Relaxed structures: Y2AuZn

In Y2AuZn, every Zn atom was replaced by Mg, Cu, Cd or Ir. Each began in the structure of Y2AuZn, and the atoms and the lattice relaxed within its symmetry.

Y2AuZn (Fm-3m), relaxed in PBEsol (GPAW):
{"group": "Fm-3m", "cell": {"a": 7.075}, "sites": [["Au", "4a", 0, 0, 0], ["Y", "8c", 0.25, 0.25, 0.25], ["Zn", "4b", 0, 0, 0.5]]}

Y2AuZn (Fm-3m), relaxed in rev-vdW-DF2 (VASP):
{"group": "Fm-3m", "cell": {"a": 7.125}, "sites": [["Au", "4a", 0, 0, 0], ["Y", "8c", 0.25, 0.25, 0.25], ["Zn", "4b", 0, 0, 0.5]]}

Y2AuZn (Fm-3m), relaxed in SCAN+rVV10 (VASP):
{"group": "Fm-3m", "cell": {"a": 7.091}, "sites": [["Au", "4a", 0, 0, 0], ["Y", "8c", 0.25, 0.25, 0.25], ["Zn", "4b", 0, 0, 0.5]]}

Y2AuZn (Fm-3m), relaxed in BLYP (SIESTA):
{"group": "Fm-3m", "cell": {"a": 7.25}, "sites": [["Au", "4a", 0, 0, 0], ["Y", "8c", 0.25, 0.25, 0.25], ["Zn", "4b", 0, 0, 0.5]]}

Y2AuMg (Fm-3m), relaxed in rev-vdW-DF2 (VASP):
{"group": "Fm-3m", "cell": {"a": 7.295}, "sites": [["Au", "4a", 0, 0, 0], ["Mg", "4b", 0, 0, 0.5], ["Y", "8c", 0.25, 0.25, 0.25]]}

Y2AuMg (Fm-3m), relaxed in SCAN+rVV10 (VASP):
{"group": "Fm-3m", "cell": {"a": 7.27}, "sites": [["Au", "4a", 0, 0, 0], ["Mg", "4b", 0, 0, 0.5], ["Y", "8c", 0.25, 0.25, 0.25]]}

Y2AuCu (Fm-3m), relaxed in PBEsol (GPAW):
{"group": "Fm-3m", "cell": {"a": 6.99}, "sites": [["Au", "4a", 0, 0, 0], ["Cu", "4b", 0, 0, 0.5], ["Y", "8c", 0.25, 0.25, 0.25]]}

Y2AuCu (Fm-3m), relaxed in rev-vdW-DF2 (VASP):
{"group": "Fm-3m", "cell": {"a": 7.037}, "sites": [["Au", "4a", 0, 0, 0], ["Cu", "4b", 0, 0, 0.5], ["Y", "8c", 0.25, 0.25, 0.25]]}

Y2AuCu (Fm-3m), relaxed in SCAN+rVV10 (VASP):
{"group": "Fm-3m", "cell": {"a": 7.003}, "sites": [["Au", "4a", 0, 0, 0], ["Cu", "4b", 0, 0, 0.5], ["Y", "8c", 0.25, 0.25, 0.25]]}

Y2AuCd (Fm-3m), relaxed in rev-vdW-DF2 (VASP):
{"group": "Fm-3m", "cell": {"a": 7.275}, "sites": [["Au", "4a", 0, 0, 0], ["Cd", "4b", 0, 0, 0.5], ["Y", "8c", 0.25, 0.25, 0.25]]}

Y2AuCd (Fm-3m), relaxed in r2SCAN (VASP):
{"group": "Fm-3m", "cell": {"a": 7.31}, "sites": [["Au", "4a", 0, 0, 0], ["Cd", "4b", 0, 0, 0.5], ["Y", "8c", 0.25, 0.25, 0.25]]}

Y2AuCd (Fm-3m), relaxed in SCAN+rVV10 (VASP):
{"group": "Fm-3m", "cell": {"a": 7.233}, "sites": [["Au", "4a", 0, 0, 0], ["Cd", "4b", 0, 0, 0.5], ["Y", "8c", 0.25, 0.25, 0.25]]}

Y2AuCd (Fm-3m), relaxed in BLYP (SIESTA):
{"group": "Fm-3m", "cell": {"a": 7.394}, "sites": [["Au", "4a", 0, 0, 0], ["Cd", "4b", 0, 0, 0.5], ["Y", "8c", 0.25, 0.25, 0.25]]}

Y2AuIr (Fm-3m), relaxed in PBEsol (GPAW):
{"group": "Fm-3m", "cell": {"a": 6.926}, "sites": [["Au", "4a", 0, 0, 0], ["Ir", "4b", 0, 0, 0.5], ["Y", "8c", 0.25, 0.25, 0.25]]}

Y2AuIr (Fm-3m), relaxed in rev-vdW-DF2 (VASP):
{"group": "Fm-3m", "cell": {"a": 6.971}, "sites": [["Au", "4a", 0, 0, 0], ["Ir", "4b", 0, 0, 0.5], ["Y", "8c", 0.25, 0.25, 0.25]]}

Y2AuIr (Fm-3m), relaxed in r2SCAN (VASP):
{"group": "Fm-3m", "cell": {"a": 6.995}, "sites": [["Au", "4a", 0, 0, 0], ["Ir", "4b", 0, 0, 0.5], ["Y", "8c", 0.25, 0.25, 0.25]]}

Y2AuIr (Fm-3m), relaxed in SCAN+rVV10 (VASP):
{"group": "Fm-3m", "cell": {"a": 6.933}, "sites": [["Au", "4a", 0, 0, 0], ["Ir", "4b", 0, 0, 0.5], ["Y", "8c", 0.25, 0.25, 0.25]]}

Y2AuMg (Fm-3m), held on the lattice of Y2AuZn, relaxed in PBEsol (GPAW):
{"group": "Fm-3m", "cell": {"a": 7.075}, "sites": [["Au", "4a", 0, 0, 0], ["Mg", "4b", 0, 0, 0.5], ["Y", "8c", 0.25, 0.25, 0.25]]}

Y2AuMg (Fm-3m), held on the lattice of Y2AuZn, relaxed in rev-vdW-DF2 (VASP):
{"group": "Fm-3m", "cell": {"a": 7.125}, "sites": [["Au", "4a", 0, 0, 0], ["Mg", "4b", 0, 0, 0.5], ["Y", "8c", 0.25, 0.25, 0.25]]}

Y2AuMg (Fm-3m), held on the lattice of Y2AuZn, relaxed in r2SCAN (VASP):
{"group": "Fm-3m", "cell": {"a": 7.154}, "sites": [["Au", "4a", 0, 0, 0], ["Mg", "4b", 0, 0, 0.5], ["Y", "8c", 0.25, 0.25, 0.25]]}

Y2AuMg (Fm-3m), held on the lattice of Y2AuZn, relaxed in SCAN+rVV10 (VASP):
{"group": "Fm-3m", "cell": {"a": 7.092}, "sites": [["Au", "4a", 0, 0, 0], ["Mg", "4b", 0, 0, 0.5], ["Y", "8c", 0.25, 0.25, 0.25]]}
